Orthorhombic Nb2ZrTaW4Si4 from first principles

Nb2ZrTaW4Si4 was built from HfTaW2Si2 (Fmm2; itself made from Ta2Si by substitution) by making a 1 + 1 superlattice of Ta and Zr (010) planes (on the ordered crystal's own axes), then replacing Hf by Nb.

Structure relaxed by r2SCAN in our DFT code. Relaxed separately: the hybrid HSE06 (our DFT code), PBEsol (our DFT code) and the machine-learned potential PET-MAD-S 1.6.

Computing times, on virtual CPUs of a shared AMD EPYC server
Method | k-points | One run
r2SCAN (our DFT code) | 8×8×4 | 2.3 min on 1 CPU
PBEsol (our DFT code) | 8×8×4 | 85 s on 1 CPU
MS-B86bl (VASP) | 8×8×4 | not given
r2SCAN+SOC (our DFT code) | 8×8×4 | 2.7 min on 2 CPUs
HSE06 (our DFT code) | 8×8×4 | 1.7 min on 8 CPUs
PET-MAD-S 1.6 | n/a | under 1 s on 1 CPU
One run is the wall time to compute the 12-atom cell from scratch, at fixed geometry with those k-points, plus any analysis of its bands, orbitals and charges, which differs between methods.

HSE06 tends to make a metal's bands too wide and its moments too large, so a GGA is often nearer to measurement. The density of states is a broadened average over interpolated bands, and can be 20% or more from the value at the Fermi level itself.

Property | r2SCAN | HSE06 | PBEsol | PET-MAD-S 1.6
Formation energy (eV/atom) | −0.385 | −0.405 | −0.421 | −0.403
Volume per atom (Å³) | 15.51 | 15.42 | 15.31 | 15.37
Bulk modulus (GPa) | 234 | 241 | 235 | 207
Density of states within 0.4 eV of E_F (states/eV per atom) | 0.66 | 0.54 | 0.70 | n/a
Shear modulus (GPa) | 116 | 113 | 114 | 121
Debye temperature from elasticity (K) | 420 | 414 | 417 | 427

It has no band gap in r2SCAN, and the states at the Fermi level are mainly W d and Nb d. It has none in HSE06 either.

At 0 K, PBEsol finds no imaginary vibration at the zone centre.

The crystal is orthorhombic (Amm2). Its primitive cell in fractional coordinates:
a, b, c = 4.929, 4.929, 8.703 Å; α, β, γ = 90°, 90°, 118.34°
Si 0.4963 0.0003 0.2528
Si 0.9997 0.5037 0.7472
Si 0.9997 0.5037 0.2528
Si 0.4963 0.0003 0.7472
Nb 0.1706 0.8294 0
Nb 0.6622 0.3378 0.5
Zr 0.8448 0.1552 0
Ta 0.3365 0.6635 0.5
W 0.4989 0.5011 0.1647
W 0.9979 0.0021 0.6559
W 0.9979 0.0021 0.3441
W 0.4989 0.5011 0.8353